Crystal record: Hf5C2N3 (C2/m)

The starting structure is that of HfN (Fm-3m), with 2/5 of the N replaced by C in one ordered arrangement.

How was it computed?
Quantum ESPRESSO relaxed the cell in PBEsol, with GBRV 1.5 ultrasoft PBEsol pseudopotentials, cutoffs of 50 Ry for the orbitals and 400 Ry for the density, and Gaussian smearing of 0.1 eV. A copy was also relaxed with the machine-learned potential PET-OMat-S.

Computing times, on virtual CPUs of a shared server
Method | k-points | One run
PBEsol (Quantum ESPRESSO) | 10×10×10 | 3.1 min on 16 CPUs
PET-OMat-S | n/a | under 1 s on 1 CPU
One run is the wall time to compute the 10-atom cell from scratch, at fixed geometry with those k-points, plus any analysis of its bands, orbitals and charges, which differs between methods.

The density of states is a broadened average over interpolated bands, and can be 20% or more from the value at the Fermi level itself. The formation energy's elemental references include diamond-cubic C.

Where are the atoms?
Monoclinic, C2/m (No. 12), with a = 10.659 Å, b = 3.216 Å, c = 7.875 Å, β = 119.6°
C 4i (0.7000, 0, 0.298)
N 4i (0.8989, 0, 0.098), 2d (0, 1/2, 1/2)
Hf 4i (0.1021, 0, 0.400), 4i (0.3003, 0, 0.203), 2b (0, 1/2, 0)

What does the calculation predict?
Property | PBEsol | PET-OMat-S
Formation energy (eV/atom) | −1.640 | −1.545
Bulk modulus (GPa) | n/a | 246
Density of states within 0.4 eV of E_F (states/eV per atom) | 0.23 | n/a

What is known of its stability?
At 0 K, PET-OMat-S finds no imaginary vibration in a supercell of 80 atoms.